Monoclinic In2Al2Ga4As5N3 from first principles

This crystal was modelled from InGa3N4 (Pmn21; itself made from GaN by substitution) by replacing 62.5% of the N by P in an ordered pattern, then replacing P by As, then replacing 33.3% of the Ga by Al in an ordered pattern.

How was it computed?
r2SCAN: meta-GGA DFT (our DFT code), gave the structure
PBEsol: plane-wave DFT (our DFT code), relaxed for itself
PET-MAD-S 1.6: machine-learned potential, relaxed for itself

Computing times, on virtual CPUs of a shared Intel Xeon (Granite Rapids) server
Method | k-points | One run
r2SCAN (our DFT code) | 5×8×2 | 3.8 min on 2 CPUs
r2SCAN (VASP) | 5×8×2 | not given
PBEsol (our DFT code) | 5×8×2 | 3.7 min on 1 CPU
PET-MAD-S 1.6 | n/a | under 1 s on 1 CPU
One run is the wall time to compute the 16-atom cell from scratch, at fixed geometry with those k-points, plus any analysis of its bands, orbitals and charges, which differs between methods.

The density of states is a broadened average over interpolated bands, and can be 20% or more from the value at the Fermi level itself.

What does the calculation predict?
Method | Formation energy (eV/atom) | Volume per atom (Å³) | Bulk modulus (GPa) | Density of states within 0.4 eV of E_F (states/eV per atom)
r2SCAN | −0.315 | 18.85 | n/a | 0.06
PBEsol | −0.207 | 18.70 | n/a | 0.09
PET-MAD-S 1.6 | −0.309 | 18.85 | 87 | n/a

It has no band gap in r2SCAN.

What is known of its stability?
At 0 K, PET-MAD-S 1.6 finds no imaginary vibration in a supercell of 64 atoms. Its r2SCAN energy of mixing from In2Ga6As5N3 and In2Al6As5N3 in the Pm structure is +20 meV/atom.

Where are the atoms?
Monoclinic, Pm (No. 6), with a = 6.260 Å, b = 3.729 Å, c = 12.917 Å, β = 90.1°
As 1b (0.646, 1/2, 0.4751), 1a (0.147, 0, 0.5294), 1a (0.637, 0, 0.1899), 1a (0.125, 0, 0.0446), 1b (0.138, 1/2, 0.8040)
N 1b (0.102, 1/2, 0.2919), 1b (0.635, 1/2, 0.9415), 1a (0.606, 0, 0.7252)
Al 1b (0.024, 1/2, 0.4311), 1b (0.938, 1/2, 0.9629)
Ga 1a (0.519, 0, 0.5778), 1a (0.023, 0, 0.2258), 1a (0.523, 0, 0.0073), 1b (0.532, 1/2, 0.7953)
In 1b (0.452, 1/2, 0.2946), 1a (0.953, 0, 0.7035)